Computed properties of Cd3Zn2SeSTe3 (Cm)

This crystal was modelled from Pb3Zn2S2Te3 (Cm; itself made from PbTe by substitution) by replacing 50% of the S by Se in an ordered pattern, then replacing Pb by Cd.

How was it computed?
Our DFT code relaxed the cell in HSE06, with our DFT code's soft PAW datasets, plane waves to 420 eV, Gaussian smearing of 0.02 eV. A copy was also relaxed with r2SCAN (our DFT code).

Computing times, on virtual CPUs of a shared AMD EPYC server
Method | k-points | One run
HSE06 (our DFT code) | 6×6×6 | 98 s on 12 CPUs
r2SCAN (our DFT code) | 6×6×6 | 3.3 min on 2 CPUs
TM (VASP) | 6×6×6 | not given
r2SCAN+rVV10 (our DFT code) | 6×6×6 | 70 s on 2 CPUs
One run is the wall time to compute the 10-atom cell from scratch, at fixed geometry with those k-points, plus any analysis of its bands, orbitals and charges, which differs between methods.

An atom moved by 1.0 Å as the cell relaxed, so its bonds may not be those that it was built with. The cell's proportions changed by 74% as it relaxed. Spin-orbit coupling is left out of the properties listed below, though the crystal holds Te. The formation energy's elemental references include the S8 molecule.

Where are the atoms?
data_Cd3Zn2SeSTe3
_symmetry_space_group_name_H-M 'Cm'
_symmetry_Int_Tables_number 8
_cell_length_a 14.417
_cell_length_b 4.339
_cell_length_c 10.755
_cell_angle_alpha 90
_cell_angle_beta 119.83
_cell_angle_gamma 90
loop_
_atom_site_label
_atom_site_fract_x
_atom_site_fract_y
_atom_site_fract_z
Se1 0.0716 0 0.0956
S1 0.8463 0 0.2849
Zn1 0.4265 0 0.3986
Zn2 0.6632 0 0.2187
Te1 0.6242 0 0.4388
Te2 0.2627 0 0.8913
Te3 0.4436 0 0.656
Cd1 0.8754 0 0.0656
Cd2 0.0506 0 0.8359
Cd3 0.2358 0 0.6145

What does the calculation predict?
Property | Method and value
Band gap (eV) | HSE06 gives 1.43, r2SCAN gives 1.04
Formation energy (eV/atom) | HSE06 gives −0.653, r2SCAN gives −0.630
Volume per atom (Å³) | HSE06 gives 29.18, r2SCAN gives 28.92

In HSE06 the gap is direct. PBEsol in our DFT code disagrees on the band gap, giving 0.53 eV. Local-orbital optB88-vdW in the program SIESTA disagrees on the band gap, giving 0.56 eV. The hybrid DD-r2SCANH in the program VASP has no result, as it needs a permittivity, and no sound one was reached.

What is known of its stability?
At 0 K, PBEsol in our DFT code finds no imaginary vibration at the zone centre.